Relaxed structures: In3Ga5As8

Hydrostatic pressure was applied to In3Ga5As8. The atoms and the lattice relaxed at each pressure.

In3Ga5As8 (R3m), relaxed in r2SCAN (VASP):
{"group": "R3m", "cell": {"a": 4.124, "c": 81.111}, "sites": [["As", "3a", 0, 0, 0.0333], ["As", "3a", 0, 0, 0.1527], ["As", "3a", 0, 0, 0.2819], ["As", "3a", 0, 0, 0.4065], ["As", "3a", 0, 0, 0.5309], ["As", "3a", 0, 0, 0.6601], ["As", "3a", 0, 0, 0.7797], ["As", "3a", 0, 0, 0.904], ["Ga", "3a", 0, 0, 0.003], ["Ga", "3a", 0, 0, 0.1226], ["Ga", "3a", 0, 0, 0.3762], ["Ga", "3a", 0, 0, 0.7494], ["Ga", "3a", 0, 0, 0.8738], ["In", "3a", 0, 0, 0.2495], ["In", "3a", 0, 0, 0.4983], ["In", "3a", 0, 0, 0.6275]]}

In3Ga5As8 (R3m), relaxed in PBEsol (VASP):
{"group": "R3m", "cell": {"a": 4.117, "c": 80.956}, "sites": [["As", "3a", 0, 0, 0.0961], ["As", "3a", 0, 0, 0.2203], ["As", "3a", 0, 0, 0.3399], ["As", "3a", 0, 0, 0.4691], ["As", "3a", 0, 0, 0.5935], ["As", "3a", 0, 0, 0.7181], ["As", "3a", 0, 0, 0.8472], ["As", "3a", 0, 0, 0.9667], ["Ga", "3a", 0, 0, 0.1263], ["Ga", "3a", 0, 0, 0.2506], ["Ga", "3a", 0, 0, 0.6238], ["Ga", "3a", 0, 0, 0.8774], ["Ga", "3a", 0, 0, 0.997], ["In", "3a", 0, 0, 0.3724], ["In", "3a", 0, 0, 0.5016], ["In", "3a", 0, 0, 0.7504]]}

In3Ga5As8 (R3m), at 1 GPa, relaxed in r2SCAN (VASP):
{"group": "R3m", "cell": {"a": 4.102, "c": 80.72}, "sites": [["As", "3a", 0, 0, 0.0961], ["As", "3a", 0, 0, 0.2203], ["As", "3a", 0, 0, 0.3399], ["As", "3a", 0, 0, 0.4691], ["As", "3a", 0, 0, 0.5935], ["As", "3a", 0, 0, 0.7181], ["As", "3a", 0, 0, 0.8473], ["As", "3a", 0, 0, 0.9667], ["Ga", "3a", 0, 0, 0.1262], ["Ga", "3a", 0, 0, 0.2506], ["Ga", "3a", 0, 0, 0.6238], ["Ga", "3a", 0, 0, 0.8774], ["Ga", "3a", 0, 0, 0.997], ["In", "3a", 0, 0, 0.3724], ["In", "3a", 0, 0, 0.5016], ["In", "3a", 0, 0, 0.7504]]}

In3Ga5As8 (R3m), at 1 GPa, relaxed in PBEsol (VASP):
{"group": "R3m", "cell": {"a": 4.095, "c": 80.566}, "sites": [["As", "3a", 0, 0, 0.0333], ["As", "3a", 0, 0, 0.1527], ["As", "3a", 0, 0, 0.2819], ["As", "3a", 0, 0, 0.4065], ["As", "3a", 0, 0, 0.5309], ["As", "3a", 0, 0, 0.6601], ["As", "3a", 0, 0, 0.7797], ["As", "3a", 0, 0, 0.9039], ["Ga", "3a", 0, 0, 0.003], ["Ga", "3a", 0, 0, 0.1225], ["Ga", "3a", 0, 0, 0.3762], ["Ga", "3a", 0, 0, 0.7494], ["Ga", "3a", 0, 0, 0.8737], ["In", "3a", 0, 0, 0.2496], ["In", "3a", 0, 0, 0.4984], ["In", "3a", 0, 0, 0.6276]]}

In3Ga5As8 (R3m), at 2 GPa, relaxed in r2SCAN (VASP):
{"group": "R3m", "cell": {"a": 4.082, "c": 80.382}, "sites": [["As", "3a", 0, 0, 0.0961], ["As", "3a", 0, 0, 0.2203], ["As", "3a", 0, 0, 0.3398], ["As", "3a", 0, 0, 0.4691], ["As", "3a", 0, 0, 0.5935], ["As", "3a", 0, 0, 0.7181], ["As", "3a", 0, 0, 0.8474], ["As", "3a", 0, 0, 0.9666], ["Ga", "3a", 0, 0, 0.1263], ["Ga", "3a", 0, 0, 0.2506], ["Ga", "3a", 0, 0, 0.6238], ["Ga", "3a", 0, 0, 0.8775], ["Ga", "3a", 0, 0, 0.997], ["In", "3a", 0, 0, 0.3724], ["In", "3a", 0, 0, 0.5016], ["In", "3a", 0, 0, 0.7504]]}

In3Ga5As8 (R3m), at 2 GPa, relaxed in PBEsol (VASP):
{"group": "R3m", "cell": {"a": 4.074, "c": 80.196}, "sites": [["As", "3a", 0, 0, 0.0333], ["As", "3a", 0, 0, 0.1527], ["As", "3a", 0, 0, 0.2819], ["As", "3a", 0, 0, 0.4065], ["As", "3a", 0, 0, 0.5309], ["As", "3a", 0, 0, 0.6602], ["As", "3a", 0, 0, 0.7797], ["As", "3a", 0, 0, 0.9039], ["Ga", "3a", 0, 0, 0.003], ["Ga", "3a", 0, 0, 0.1225], ["Ga", "3a", 0, 0, 0.3762], ["Ga", "3a", 0, 0, 0.7494], ["Ga", "3a", 0, 0, 0.8737], ["In", "3a", 0, 0, 0.2496], ["In", "3a", 0, 0, 0.4984], ["In", "3a", 0, 0, 0.6277]]}

In3Ga5As8 (R3m), at 4 GPa, relaxed in r2SCAN (VASP):
{"group": "R3m", "cell": {"a": 4.047, "c": 79.758}, "sites": [["As", "3a", 0, 0, 0.0334], ["As", "3a", 0, 0, 0.1526], ["As", "3a", 0, 0, 0.2819], ["As", "3a", 0, 0, 0.4065], ["As", "3a", 0, 0, 0.5309], ["As", "3a", 0, 0, 0.6603], ["As", "3a", 0, 0, 0.7796], ["As", "3a", 0, 0, 0.9038], ["Ga", "3a", 0, 0, 0.0031], ["Ga", "3a", 0, 0, 0.1224], ["Ga", "3a", 0, 0, 0.3762], ["Ga", "3a", 0, 0, 0.7493], ["Ga", "3a", 0, 0, 0.8737], ["In", "3a", 0, 0, 0.2496], ["In", "3a", 0, 0, 0.4984], ["In", "3a", 0, 0, 0.6278]]}

In3Ga5As8 (R3m), at 4 GPa, relaxed in PBEsol (VASP):
{"group": "R3m", "cell": {"a": 4.037, "c": 79.542}, "sites": [["As", "3a", 0, 0, 0.0334], ["As", "3a", 0, 0, 0.1526], ["As", "3a", 0, 0, 0.2819], ["As", "3a", 0, 0, 0.4065], ["As", "3a", 0, 0, 0.5309], ["As", "3a", 0, 0, 0.6602], ["As", "3a", 0, 0, 0.7797], ["As", "3a", 0, 0, 0.9038], ["Ga", "3a", 0, 0, 0.003], ["Ga", "3a", 0, 0, 0.1224], ["Ga", "3a", 0, 0, 0.3762], ["Ga", "3a", 0, 0, 0.7493], ["Ga", "3a", 0, 0, 0.8736], ["In", "3a", 0, 0, 0.2497], ["In", "3a", 0, 0, 0.4984], ["In", "3a", 0, 0, 0.6278]]}
